Relaxed structures from a DFT study of Cd on Pb's site in PbZrO3 (Pbam)

They can include metastable forms and reference structures, such as a clean host or a free molecule. Learned potentials proposed many of the starting structures, and made any amorphous part.

A periodic cell (CdO48Pb15Zr16), relaxed in r2SCAN:
80
Lattice="-5.9157 0 8.2202 5.9157 0 8.2202 0 11.8259 0" pbc="T T T"
O 0.304 2.684 1.735
O -0.107 8.943 1.694
Zr 1.425 4.403 2.016
Zr -1.407 7.366 2.055
O -0.059 5.824 2.155
O -0.077 11.766 2.448
Pb 1.165 1.463 4.083
O -1.3 1.868 4.111
O 1.603 4.082 4.087
Pb -1.805 4.416 4.12
Pb 1.808 7.328 4.112
O -1.617 7.747 4.099
O 1.334 9.994 4.093
Pb -1.188 10.403 4.153
O -3.009 5.955 5.797
O 2.91 5.963 5.79
O -0.037 11.797 5.79
O 2.91 0.043 5.948
O -2.995 0.053 5.973
O -0.028 5.884 6.025
Zr -1.533 1.478 6.166
Zr 4.369 1.46 6.156
Zr 1.43 4.441 6.152
Zr -1.429 7.375 6.159
Zr -4.393 10.38 6.162
Zr 1.543 10.358 6.152
O 3.199 3.146 6.323
O 0.222 2.796 6.4
O -2.706 3.148 6.358
O 2.827 8.777 6.433
O -0.158 8.984 6.41
O -3.103 8.803 6.456
O -1.198 1.169 8.218
O 4.562 1.157 8.215
Cd -4.916 1.382 8.218
Pb 1.224 1.521 8.217
Pb -1.705 4.407 8.217
Pb 4.189 4.393 8.215
O 1.798 4.732 8.218
O -4.093 4.777 8.216
O -1.752 7.036 8.218
O 4.123 7.005 8.218
Pb -4.172 7.43 8.22
Pb 1.766 7.449 8.22
Pb -1.21 10.274 8.22
Pb 4.684 10.262 8.22
O 1.2 10.701 8.216
O -4.732 10.949 8.218
O 0.224 2.795 10.035
O -3.099 8.807 9.977
O 2.832 8.785 9.998
O -0.153 8.98 10.02
O -2.704 3.154 10.078
O 3.204 3.152 10.112
Zr -1.535 1.479 10.27
Zr 4.368 1.458 10.275
Zr 1.43 4.441 10.283
Zr -1.425 7.377 10.278
Zr -4.392 10.38 10.274
Zr 1.54 10.36 10.285
O -0.034 5.876 10.41
O 2.905 0.048 10.483
O -3.002 0.06 10.464
O -3.012 5.962 10.634
O 2.905 5.968 10.646
O -0.042 11.798 10.643
Pb 1.163 1.463 12.35
O -1.299 1.87 12.324
O 1.604 4.079 12.347
Pb -1.805 4.42 12.305
Pb 1.806 7.325 12.33
O -1.617 7.746 12.337
O 1.336 9.993 12.341
Pb -1.186 10.404 12.282
O -0.078 11.764 13.985
O -0.052 5.826 14.276
Zr 1.427 4.398 14.418
Zr -1.404 7.364 14.382
O 0.305 2.681 14.698
O -0.111 8.945 14.739

A periodic cell (CdO48Pb15Zr16, charge +2), relaxed in r2SCAN:
80
Lattice="-5.9157 0 8.2202 5.9157 0 8.2202 0 11.8259 0" pbc="T T T"
O -0.144 2.173 0.794
O -0.139 8.974 1.739
Zr -1.397 7.366 2.037
O -0.145 5.7 2.134
Zr -1.579 1.374 2.238
O -0.073 11.778 2.531
Pb -1.755 4.511 4
O 1.408 4.014 4.058
O -1.576 7.677 4.104
O 1.343 10.011 4.139
O -1.287 1.927 4.161
Pb 1.832 7.501 4.223
Pb -1.108 10.265 4.204
Pb 1.283 1.402 4.283
O 2.919 5.944 5.774
O -0.039 11.785 5.814
O -2.977 5.918 5.86
O 2.862 0.146 6.079
Zr 1.425 4.435 6.133
O -0.003 5.895 6.117
Zr -4.402 10.374 6.145
O -3.059 0.136 6.158
Zr -1.474 1.48 6.183
O 3.228 3.195 6.232
Zr -1.42 7.359 6.185
Zr 1.556 10.364 6.225
O 0.241 2.76 6.431
O 2.807 8.747 6.379
O -3.085 8.818 6.435
O -0.148 8.989 6.373
O -2.836 3.005 6.579
Cd -4.304 1.44 7.774
O -1.172 1.122 8.241
Pb -1.763 4.422 8.181
O 1.785 4.696 8.226
O -4.173 4.849 8.221
O 4.124 7.024 8.217
O -1.76 7.073 8.245
Pb -4.158 7.502 8.208
Pb -1.231 10.284 8.203
Pb 4.79 10.315 8.237
O 1.181 10.692 8.238
O -4.712 10.92 8.248
O 4.665 1.438 8.301
Pb 1.219 1.504 8.302
Pb 4.193 4.387 8.268
Pb 1.748 7.367 8.256
O -3.075 2.893 9.848
O -3.134 8.784 10.045
O 0.147 2.827 10.1
O 2.791 8.724 10.08
O -0.183 9.018 10.064
Zr -1.599 1.5 10.248
O 3.245 3.155 10.206
Zr 1.411 4.459 10.284
Zr -4.334 4.565 10.307
Zr -1.415 7.411 10.293
Zr 1.519 10.332 10.291
Zr -4.388 10.416 10.28
O 2.884 0.04 10.402
O 0.033 5.965 10.419
O -2.902 11.776 10.531
O -0.031 -0.001 10.641
O -2.966 5.906 10.639
O 2.919 5.956 10.622
Pb -1.207 10.451 12.218
Pb 1.127 1.562 12.262
O -1.372 1.835 12.301
O 1.606 4.113 12.344
Pb 1.834 7.37 12.276
O -1.629 7.735 12.354
O 1.343 10.017 12.353
Pb -1.625 4.535 12.585
O -0.108 11.759 14.062
O -0.134 5.783 14.197
Zr -1.482 1.508 14.301
Zr 1.442 4.449 14.41
Zr -1.409 7.416 14.414
O 0.274 2.72 14.503
O -0.081 8.939 14.803

A periodic cell (CdO48Pb15Zr16, charge -2), relaxed in r2SCAN:
80
Lattice="-5.9157 0 8.2202 5.9157 0 8.2202 0 11.8259 0" pbc="T T T"
O -0.193 8.979 1.812
O 0.079 2.907 1.988
Zr 1.392 4.426 2.036
Zr -1.44 7.364 2.066
O 0.039 5.962 2.184
O -0.021 11.801 2.43
Pb 1.788 7.343 4.043
O 1.615 4.125 4.117
O -1.654 7.74 4.106
O 1.335 9.958 4.118
Pb -1.223 10.432 4.132
Pb 1.084 1.526 4.192
O -1.363 1.787 4.154
Pb -1.811 4.345 4.181
O -2.99 5.939 5.778
O -0.027 11.816 5.794
O 2.898 5.954 5.852
O -2.857 11.689 5.888
O 2.948 0.003 5.972
O -0.085 5.849 6.062
Zr -1.45 7.379 6.15
Zr -4.402 10.38 6.145
Zr 1.538 10.372 6.144
Zr -1.621 1.455 6.219
Zr 4.421 1.472 6.189
O -2.682 3.224 6.222
Zr 1.415 4.452 6.156
O 0.192 2.781 6.34
O 3.104 3.072 6.378
O -3.176 8.707 6.355
O -0.181 8.979 6.429
O 2.8 8.783 6.475
O -1.07 1.128 8.218
O 4.565 1.206 8.22
Cd -4.38 1.506 8.217
Pb 1.245 1.547 8.213
Pb 4.137 4.31 8.218
Pb -1.745 4.48 8.215
O 1.753 4.705 8.217
O -4.115 4.767 8.217
O -1.809 7.041 8.217
O 4.154 7.032 8.218
Pb -4.232 7.529 8.217
Pb 1.776 7.461 8.221
Pb -1.178 10.278 8.219
Pb 4.726 10.256 8.216
O -4.673 10.472 8.216
O 1.178 10.715 8.217
O 2.804 8.786 9.959
O -0.179 8.975 10.003
O 0.195 2.777 10.095
O 3.106 3.072 10.06
O -3.169 8.711 10.076
Zr -1.621 1.454 10.215
Zr 4.42 1.472 10.246
O -2.676 3.231 10.21
Zr 1.414 4.453 10.277
Zr -1.452 7.378 10.286
Zr -4.4 10.376 10.287
Zr 1.537 10.369 10.291
O -0.093 5.842 10.368
O 2.947 0.006 10.465
O -2.859 11.687 10.543
O 2.894 5.955 10.58
O -0.026 11.816 10.64
O -2.996 5.944 10.658
Pb 1.08 1.523 12.239
O -1.368 1.791 12.281
O 1.613 4.127 12.317
Pb -1.807 4.346 12.251
O -1.655 7.744 12.33
O 1.334 9.956 12.316
Pb -1.225 10.442 12.304
Pb 1.788 7.345 12.399
O -0.018 11.803 14.005
O 0.046 5.969 14.254
O 0.077 2.912 14.449
Zr 1.393 4.425 14.399
Zr -1.439 7.364 14.371
O -0.193 8.979 14.624

A periodic cell (CdO48Pb15Zr16, charge -1, atomic moments summing to 0.6 μB), relaxed in r2SCAN:
80
Lattice="-5.9157 0 8.2202 5.9157 0 8.2202 0 11.8259 0" pbc="T T T"
O -0.17 8.964 1.78
O 0.169 2.822 1.857
Zr 1.402 4.424 2.035
Zr -1.438 7.366 2.061
O 0.007 5.92 2.182
O -0.04 11.783 2.453
Pb 1.787 7.366 4.045
O -1.333 1.824 4.124
O 1.614 4.095 4.103
O -1.649 7.738 4.108
O 1.319 9.972 4.114
Pb -1.201 10.406 4.135
Pb 1.131 1.502 4.165
Pb -1.815 4.391 4.177
O -2.988 5.932 5.787
O 2.906 5.944 5.815
O -0.029 11.808 5.792
O -2.91 11.765 5.937
O 2.934 0.014 5.978
O -0.071 5.853 6.048
Zr 1.537 10.361 6.149
Zr -1.573 1.464 6.18
Zr 4.397 1.463 6.174
Zr 1.424 4.45 6.152
Zr -1.438 7.378 6.159
Zr -4.398 10.381 6.156
O -2.702 3.178 6.292
O 0.215 2.777 6.352
O 3.138 3.088 6.379
O -3.165 8.724 6.381
O -0.176 8.978 6.431
O 2.802 8.776 6.464
O -1.149 1.169 8.217
O 4.635 1.168 8.218
Cd -4.733 1.539 8.219
Pb 1.242 1.543 8.216
Pb 4.154 4.342 8.218
Pb -1.733 4.447 8.216
O 1.76 4.706 8.217
O -4.112 4.772 8.217
O -1.806 7.047 8.217
O 4.138 7.024 8.218
Pb -4.22 7.48 8.216
Pb 1.765 7.457 8.22
Pb -1.192 10.289 8.217
Pb 4.709 10.258 8.218
O -4.712 10.657 8.216
O 1.175 10.715 8.217
O -3.159 8.73 10.049
O 2.806 8.781 9.969
O -0.174 8.975 10
O 0.218 2.774 10.086
O 3.14 3.092 10.058
O -2.699 3.183 10.139
Zr -1.574 1.464 10.253
Zr 4.396 1.463 10.261
Zr 1.422 4.453 10.282
Zr -1.441 7.38 10.275
Zr -4.397 10.38 10.277
Zr 1.536 10.361 10.286
O -0.079 5.847 10.384
O 2.932 0.017 10.457
O -2.912 11.767 10.498
O -2.994 5.938 10.65
O 2.901 5.949 10.617
O -0.031 11.807 10.642
Pb 1.13 1.504 12.266
O -1.336 1.824 12.311
O 1.613 4.097 12.331
Pb -1.813 4.393 12.254
O -1.649 7.74 12.327
O 1.318 9.97 12.32
Pb -1.203 10.409 12.3
Pb 1.786 7.368 12.401
O -0.04 11.783 13.981
O 0.012 5.925 14.254
Zr 1.402 4.423 14.401
Zr -1.437 7.366 14.375
O 0.166 2.824 14.577
O -0.171 8.964 14.655

A periodic cell (CdO48Pb15Zr16), relaxed in r2SCAN:
80
Lattice="-5.9157 0 8.2202 5.9157 0 8.2202 0 11.8259 0" pbc="T T T"
O 0.092 2.91 1.726
O -0.243 9.08 1.885
Zr 1.426 4.437 2.05
Zr -1.415 7.392 2.053
O 0.044 5.949 2.245
O 0.151 0.167 2.506
Cd 0.952 1.623 4.108
O -1.454 1.875 4.107
O 1.618 3.777 4.106
Pb -1.816 4.491 4.102
Pb 1.779 7.426 4.108
O -1.653 7.75 4.108
O 1.349 9.968 4.107
Pb -1.117 10.37 4.108
O 0.151 0.165 5.71
O 2.975 5.845 5.724
O -2.919 5.872 5.809
O 0.048 5.952 5.966
O -2.86 11.74 6.049
O 3.076 11.727 6.049
Zr 1.539 10.392 6.14
Zr -1.534 1.47 6.158
Zr 4.389 1.457 6.163
Zr 1.427 4.436 6.162
Zr -1.413 7.392 6.162
Zr -4.368 10.364 6.169
O -0.243 9.08 6.332
O -3.188 8.68 6.373
O 2.723 8.698 6.374
O 0.089 2.912 6.482
O -2.828 3.037 6.467
O 3.096 3.026 6.466
O -1.163 1.079 8.216
O 4.751 1.074 8.219
Pb -4.713 1.545 8.228
Pb 1.204 1.547 8.204
Pb -1.742 4.353 8.196
Pb 4.176 4.353 8.238
O -4.161 4.799 8.233
O 1.752 4.796 8.2
O -1.781 7.085 8.22
O 4.136 7.086 8.214
Pb -4.174 7.455 8.212
Pb 1.742 7.456 8.227
Pb 4.672 10.315 8.181
O -4.751 10.642 8.227
O 1.166 10.649 8.205
Pb -1.243 10.315 8.255
O 0.153 2.849 10.009
O -2.814 3.032 9.973
O 3.092 3.042 9.97
O -3.191 8.7 10.061
O 2.736 8.689 10.056
O -0.21 9.016 10.081
Zr -1.529 1.454 10.271
Zr 4.383 1.47 10.275
Zr 1.417 4.456 10.27
Zr -1.436 7.381 10.282
Zr -4.378 10.392 10.294
Zr 1.546 10.361 10.265
O -0.001 5.923 10.427
O -2.843 11.73 10.384
O 3.049 11.746 10.387
O 0.075 0.038 10.639
O 2.99 5.879 10.625
O -2.946 5.849 10.71
Pb 1.171 1.454 12.325
O -1.335 1.81 12.328
O 1.628 4.074 12.328
Pb -1.779 4.447 12.32
Pb 1.814 7.429 12.334
O -1.647 7.765 12.327
O 1.367 9.993 12.327
Pb -1.144 10.348 12.33
O 0.076 0.037 14.015
O 0.009 5.932 14.229
Zr 1.416 4.452 14.383
Zr -1.436 7.378 14.372
O -0.216 9.022 14.566
O 0.145 2.855 14.655

A periodic cell (CdO48Pb15Zr16, charge +2), relaxed in r2SCAN:
80
Lattice="-5.9157 0 8.2202 5.9157 0 8.2202 0 11.8259 0" pbc="T T T"
O -0.289 9.129 1.855
O 0.12 2.763 1.969
Zr -1.396 7.337 2.045
O 0.047 5.885 2.221
O 0.515 1.387 2.437
O 1.198 10.218 3.997
O -1.688 1.777 4.099
O 1.712 3.837 4.127
O -1.63 7.758 4.089
Pb -1.803 4.409 4.16
Pb 1.824 7.365 4.174
Pb -1.218 10.147 4.203
Cd 1.326 1.567 4.571
O 2.918 5.929 5.736
O -0.065 0.027 5.817
O -2.987 5.946 5.826
O 2.739 0.234 5.882
O 0.02 5.907 5.918
Zr -1.573 1.425 6.109
Zr 1.506 10.396 6.1
O -3.115 0.077 6.188
Zr 4.388 1.438 6.223
Zr 1.426 4.438 6.167
Zr -1.423 7.348 6.165
O -0.199 9.043 6.213
Zr -4.433 10.309 6.158
O 0.194 2.791 6.342
O 2.792 8.8 6.269
O -2.751 3.13 6.436
O 3.223 3.168 6.396
O -3.083 8.794 6.416
Pb -4.583 1.384 8.138
Pb -4.167 7.315 8.077
O -1.205 1.142 8.221
Pb 1.123 1.497 8.248
Pb -1.718 4.274 8.218
Pb 4.165 4.42 8.207
O -4.168 4.768 8.249
O 1.784 4.806 8.199
O -1.739 7.046 8.208
O 4.106 7.064 8.205
Pb 1.749 7.447 8.204
Pb -1.227 10.341 8.181
Pb 4.635 10.258 8.196
O 1.191 10.616 8.168
O 4.753 1.1 8.26
O -4.835 10.767 8.283
O -2.836 3.011 9.943
O 0.107 2.876 10.027
O 3.059 3.045 9.956
O -3.169 8.641 10.033
O 2.696 8.629 10.078
O -0.25 9.051 10.081
Zr -4.288 10.207 10.223
Zr -1.569 1.439 10.29
Zr 4.224 1.483 10.3
Zr 1.414 4.429 10.277
Zr -4.365 4.469 10.336
Zr -1.389 7.345 10.265
Zr 1.533 10.331 10.253
O 3.103 11.643 10.313
O -2.866 11.673 10.342
O 0.119 6.003 10.404
O 0.06 0.03 10.585
O 3.026 5.862 10.648
O -2.918 5.852 10.711
Pb 1.787 7.358 12.213
Pb -1.166 10.352 12.198
O -1.396 1.788 12.334
O 1.649 4.079 12.328
O -1.585 7.743 12.316
O 1.339 10.029 12.331
Pb 1.132 1.48 12.413
Pb -1.724 4.33 12.48
O -0.104 11.755 14.051
O -0.058 5.837 14.296
Zr -1.406 7.38 14.348
Zr 1.429 4.408 14.404
O 0.206 2.759 14.514
O -0.11 8.914 14.702

A periodic cell (CdO48Pb15Zr16, charge -2), relaxed in r2SCAN:
80
Lattice="-5.9157 0 8.2202 5.9157 0 8.2202 0 11.8259 0" pbc="T T T"
O 0.093 2.901 1.705
O -0.124 8.938 1.858
Zr -1.474 1.477 2.083
Zr 1.414 4.42 2.059
Zr -1.405 7.398 2.05
O 0.012 5.915 2.173
O -0.08 11.719 2.259
Cd 1.573 1.443 4.112
O -1.522 1.742 4.111
O 1.602 4.236 4.11
Pb -1.831 4.478 4.103
Pb 1.789 7.34 4.117
O -1.629 7.75 4.111
O 1.336 10.018 4.11
Pb -1.09 10.417 4.113
O -2.926 5.875 5.759
O 2.993 5.896 5.802
O -0.075 11.725 5.959
Zr -1.477 1.476 6.138
Zr 4.339 1.452 6.116
O 0.022 5.925 6.051
O -2.931 11.814 6.144
Zr 1.415 4.419 6.161
Zr -1.404 7.398 6.171
Zr -4.371 10.37 6.18
Zr 1.549 10.371 6.164
O 3.162 11.608 6.231
O 3.125 3.083 6.449
O -3.156 8.708 6.367
O 2.723 8.671 6.38
O -0.132 8.946 6.361
O 0.088 2.905 6.516
O -2.825 3.046 6.46
Pb -4.721 1.54 8.141
O 4.737 1.14 8.175
Pb -1.735 4.343 8.206
Pb 4.185 4.341 8.232
O -4.149 4.824 8.216
O 1.77 4.824 8.224
O -1.781 7.079 8.218
O 4.133 7.076 8.223
Pb 1.732 7.449 8.191
Pb -1.24 10.449 8.18
O -4.73 10.607 8.212
O 1.187 10.609 8.227
O -1.175 1.138 8.267
Pb 1.192 1.538 8.297
Pb -4.183 7.449 8.252
Pb 4.675 10.457 8.271
O 0.143 2.872 9.994
O -2.79 3.083 9.988
O 3.099 3.054 9.988
O -3.186 8.677 10.057
O 2.766 8.713 10.071
O -0.217 9.053 10.14
O -2.759 11.613 10.207
Zr -1.579 1.452 10.325
Zr 1.418 4.458 10.27
Zr -1.427 7.406 10.26
Zr -4.367 10.369 10.276
Zr 1.545 10.37 10.261
O 2.982 11.818 10.298
O 0.016 5.944 10.436
O 0.084 0.073 10.619
O -2.926 5.898 10.634
O 2.983 5.88 10.684
Pb 1.199 1.434 12.328
O -1.158 1.861 12.331
O 1.627 4.063 12.331
Pb -1.814 4.528 12.33
Pb 1.845 7.408 12.336
O -1.65 7.746 12.331
O 1.374 10.043 12.33
Pb -1.104 10.287 12.332
O 0.085 0.073 14.041
O 0.018 5.947 14.224
Zr 1.418 4.457 14.39
Zr -1.427 7.407 14.402
O -0.22 9.055 14.518
O 0.141 2.873 14.669

A periodic cell (CdO48Pb15Zr16, charge -1, atomic moments summing to 0.6 μB), relaxed in r2SCAN:
80
Lattice="-5.9157 0 8.2202 5.9157 0 8.2202 0 11.8259 0" pbc="T T T"
O 0.109 2.901 1.713
O -0.192 9.019 1.859
Zr 1.424 4.435 2.063
Zr -1.408 7.394 2.056
O 0.034 5.939 2.205
O 0.05 0.031 2.405
Cd 1.204 1.466 4.11
O -1.424 1.827 4.11
O 1.622 4.054 4.11
Pb -1.804 4.48 4.102
Pb 1.796 7.403 4.117
O -1.634 7.747 4.111
O 1.356 9.978 4.11
Pb -1.103 10.403 4.113
O 0.053 0.033 5.816
O -2.914 5.871 5.784
O 3.001 5.872 5.781
O 0.044 5.948 6.016
Zr -1.498 1.47 6.147
Zr 4.372 1.456 6.149
O 3.104 11.685 6.116
O -2.885 11.771 6.063
Zr 1.426 4.433 6.157
Zr -1.406 7.393 6.166
Zr -4.364 10.369 6.172
Zr 1.545 10.378 6.156
O -3.177 8.689 6.369
O 2.724 8.678 6.371
O -0.198 9.025 6.362
O 0.104 2.905 6.508
O -2.819 3.041 6.46
O 3.112 3.051 6.456
O -1.164 1.107 8.238
O 4.749 1.105 8.203
Pb -4.714 1.549 8.196
Pb 1.203 1.547 8.244
Pb 4.179 4.348 8.229
Pb -1.739 4.35 8.207
O -4.144 4.812 8.222
O 1.772 4.812 8.218
O -1.778 7.089 8.22
O 4.137 7.089 8.221
Pb -4.173 7.441 8.231
Pb 1.74 7.439 8.214
Pb -1.22 10.358 8.228
Pb 4.697 10.361 8.219
O -4.729 10.627 8.219
O 1.187 10.63 8.22
O 0.153 2.861 9.999
O 3.105 3.05 9.988
O -2.799 3.055 9.985
O -3.185 8.685 10.066
O 2.747 8.697 10.066
O -0.218 9.044 10.097
Zr -1.545 1.454 10.293
Zr 4.419 1.47 10.292
Zr 1.426 4.455 10.272
Zr -1.426 7.388 10.271
Zr -4.371 10.377 10.284
Zr 1.552 10.368 10.27
O -2.816 11.69 10.325
O 0.026 5.944 10.428
O 3.026 11.776 10.378
O 0.081 0.053 10.633
O -2.919 5.875 10.659
O 2.995 5.878 10.658
Pb 1.175 1.445 12.327
O -1.256 1.829 12.331
O 1.633 4.069 12.331
Pb -1.816 4.479 12.328
Pb 1.829 7.41 12.335
O -1.636 7.758 12.331
O 1.358 10.004 12.331
Pb -1.119 10.323 12.333
O 0.082 0.054 14.027
O 0.034 5.952 14.233
Zr 1.426 4.454 14.388
Zr -1.425 7.386 14.39
O -0.224 9.048 14.56
O 0.149 2.865 14.666

A periodic cell (CdO48Pb15Zr16, charge +2), relaxed in r2SCAN:
80
Lattice="-5.9157 0 8.2202 5.9157 0 8.2202 0 11.8259 0" pbc="T T T"
O 0.038 2.99 1.645
O -0.275 9.107 1.875
Zr 1.43 4.424 2.061
Zr -1.379 7.378 2.076
O 0.208 6.085 2.188
O 0.156 0.248 2.557
Pb 1.764 7.442 3.966
Pb -1.185 10.368 4.014
O -1.375 2.375 4.079
O 1.652 3.792 4.093
O -1.68 7.794 4.085
O 1.331 9.976 4.091
Cd 1.008 1.637 4.19
Pb -1.976 4.454 4.449
O -0.02 0.124 5.633
O -0.335 5.57 5.621
O -3.045 5.924 5.73
O 2.825 5.94 5.75
O -2.995 0.086 5.955
O 2.869 0.089 5.998
Zr -1.471 7.444 6.119
Zr 1.508 10.396 6.11
Zr -1.5 1.475 6.221
Zr 4.343 1.459 6.164
Zr 1.415 4.41 6.17
Zr 4.422 7.415 6.158
Zr -4.385 10.387 6.171
O -2.684 3.237 6.319
O 3.136 3.127 6.422
O -3.118 8.738 6.364
O 2.815 8.84 6.407
O -0.153 8.955 6.351
O 0.208 2.796 6.5
Pb 4.685 10.296 8.143
O -1.247 1.128 8.203
O 4.721 1.099 8.234
O -4.149 4.791 8.216
O 1.699 4.857 8.208
O -1.735 7.069 8.192
Pb 1.699 7.523 8.195
O 1.177 10.638 8.207
O -4.74 10.685 8.233
Pb -4.718 1.544 8.256
Pb 1.265 1.557 8.271
Pb -1.727 4.373 8.269
Pb 4.175 4.399 8.269
O 4.076 7.065 8.259
Pb -4.187 7.456 8.251
Pb -1.221 10.292 8.294
O 2.96 2.926 9.838
O 0.085 2.93 10.006
O -2.868 2.996 9.956
O 2.648 8.586 10.11
O -3.211 8.687 10.078
O -0.252 9.076 10.104
Zr 4.398 1.542 10.248
Zr -1.537 1.476 10.295
Zr 1.432 4.406 10.278
Zr -1.392 7.347 10.272
Zr -4.373 10.423 10.3
Zr 1.564 10.404 10.265
O 0.188 6.048 10.424
O -2.806 11.698 10.399
O 3.123 11.733 10.481
O 0.098 0.067 10.596
O -2.858 5.821 10.65
O 3.321 5.553 10.841
Pb -1.173 10.321 12.247
O -1.352 1.823 12.337
Pb 1.724 7.538 12.272
O -1.617 7.74 12.322
O 1.345 10.009 12.327
Pb 1.164 1.452 12.431
O 1.645 4.038 12.359
Pb -1.811 4.421 12.409
O -0.029 11.804 14.045
O -0.147 5.85 14.277
Zr 1.301 4.479 14.443
O 0.198 2.785 14.622
O -0.146 8.951 14.622

A periodic cell (CdO48Pb15Zr16, charge +2), relaxed in r2SCAN:
80
Lattice="-5.9157 0 8.2202 5.9157 0 8.2202 0 11.8259 0" pbc="T T T"
O -0.309 3.365 1.421
O -0.272 9.091 1.817
Zr 1.433 4.441 2.065
Zr -1.406 7.363 2.06
O 0.22 6.118 2.276
O 0.295 0.367 2.464
Pb 1.724 7.42 3.949
O -1.446 1.864 4.078
O 1.609 3.747 4.082
O -1.655 7.651 4.059
O 1.303 10.02 4.088
Pb -1.766 4.41 4.222
Pb -1.158 10.297 4.151
Cd 1.124 1.461 4.356
O 2.887 5.894 5.641
O -2.985 5.923 5.82
O -0.102 11.751 5.786
O 2.705 0.291 5.888
O -0.038 5.816 5.999
O -3.094 0.099 6.055
Zr -1.533 1.457 6.143
Zr 1.433 4.44 6.132
Zr 1.541 10.377 6.13
Zr 4.388 1.472 6.182
Zr -1.414 7.361 6.167
Zr -4.425 10.348 6.151
O 0.282 2.724 6.344
O -3.123 8.742 6.272
O -0.123 8.957 6.306
O -2.712 3.145 6.399
O 2.87 8.791 6.497
O 3.416 3.311 6.697
O 4.762 1.039 8.207
O -1.216 1.127 8.211
Pb -4.652 1.46 8.166
Pb -1.771 4.358 8.233
O -4.156 4.824 8.217
O 1.716 4.78 8.209
O 4.212 6.614 8.173
O -1.762 7.103 8.204
Pb -4.201 7.432 8.213
Pb 1.662 7.454 8.183
Pb 4.665 10.287 8.164
Pb -1.211 10.382 8.205
O 1.2 10.648 8.188
O -4.73 10.7 8.217
Pb 1.213 1.524 8.265
Pb 3.944 4.407 8.561
O -2.974 2.938 9.916
O 2.935 2.891 9.862
O 2.757 8.614 9.929
O 0.035 2.91 10.02
O -0.22 9.056 10.05
O -3.225 8.68 10.108
Zr 1.571 10.346 10.248
Zr 4.406 1.431 10.273
Zr -1.561 1.485 10.286
Zr 1.336 4.434 10.335
Zr -1.423 7.399 10.263
Zr -4.377 10.423 10.274
O 3.201 5.6 10.426
O 0.076 6.005 10.423
O -2.76 11.64 10.379
O 3.14 11.677 10.361
O 0.089 0.03 10.596
O -2.905 5.813 10.652
Pb -1.181 10.39 12.146
O -1.394 1.819 12.339
O 1.664 4.073 12.32
O -1.576 7.728 12.315
O 1.361 9.97 12.3
Pb 1.182 1.488 12.434
Pb -1.713 4.505 12.395
Pb 1.752 7.474 12.475
O -0.106 11.752 14.025
O -0.053 5.831 14.108
Zr -1.45 7.35 14.325
Zr 1.416 4.447 14.407
O 0.298 2.705 14.51
O -0.103 8.855 14.677

A periodic cell (CdO48Pb15Zr16), relaxed in r2SCAN:
80
Lattice="-5.9157 0 8.2202 5.9157 0 8.2202 0 11.8259 0" pbc="T T T"
O 0.151 2.863 1.777
O -0.194 9.042 1.837
Zr 1.418 4.47 2.038
Zr -1.43 7.418 2.055
O -0.023 5.913 2.233
O 0.059 0.113 2.485
Cd 0.948 1.635 4.007
Pb -1.819 4.5 4.037
O -1.463 1.893 4.097
O 1.622 3.803 4.103
O -1.652 7.772 4.108
O 1.336 9.978 4.109
Pb 1.773 7.445 4.172
Pb -1.134 10.396 4.162
O 0.176 0.206 5.679
O 2.995 5.853 5.733
O -2.897 5.874 5.805
O 0.091 6.007 5.962
O -2.81 11.718 6.047
O 3.116 11.713 6.033
Zr -1.523 1.503 6.145
Zr 1.434 4.439 6.147
Zr 1.542 10.428 6.139
Zr 4.393 1.49 6.154
Zr -1.411 7.392 6.161
Zr -4.364 10.401 6.167
O -3.222 8.675 6.347
O -0.279 9.127 6.323
O 2.69 8.697 6.351
O -2.857 3.028 6.467
O 0.059 2.955 6.487
O 3.065 3.016 6.479
O -1.173 1.111 8.211
O 4.743 1.11 8.212
Pb -4.72 1.562 8.219
Pb 1.204 1.561 8.197
Pb -1.737 4.38 8.171
Pb 4.162 4.37 8.214
O -4.168 4.803 8.228
O 1.749 4.805 8.195
O -1.788 7.1 8.211
O 4.134 7.098 8.203
Pb -4.179 7.483 8.225
Pb 1.737 7.478 8.238
Pb 4.676 10.316 8.198
O -4.745 10.665 8.216
O 1.158 10.683 8.19
Pb -1.239 10.32 8.254
O 0.203 2.823 10.041
O -2.751 3.122 10.005
O 3.137 3.113 9.998
O -3.14 8.775 10.028
O 2.785 8.767 10.01
O -0.16 8.979 10.031
Zr -1.548 1.463 10.262
Zr 4.364 1.473 10.26
Zr 1.41 4.491 10.255
Zr -1.446 7.411 10.284
Zr -4.396 10.4 10.299
Zr 1.52 10.366 10.266
O -2.975 0.04 10.408
O 2.941 0.021 10.38
O -0.076 5.879 10.414
O 0.003 0.014 10.628
O 2.946 5.935 10.618
O -2.994 5.908 10.699
Pb 1.157 1.487 12.242
Pb -1.788 4.444 12.239
O -1.337 1.839 12.321
O 1.622 4.095 12.318
O -1.641 7.78 12.325
O 1.36 10.011 12.324
Pb 1.799 7.443 12.404
Pb -1.154 10.366 12.415
O 0.091 0.073 14.009
O 0.067 6.003 14.23
Zr 1.422 4.46 14.372
Zr -1.432 7.379 14.37
O -0.253 9.072 14.547
O 0.115 2.904 14.666
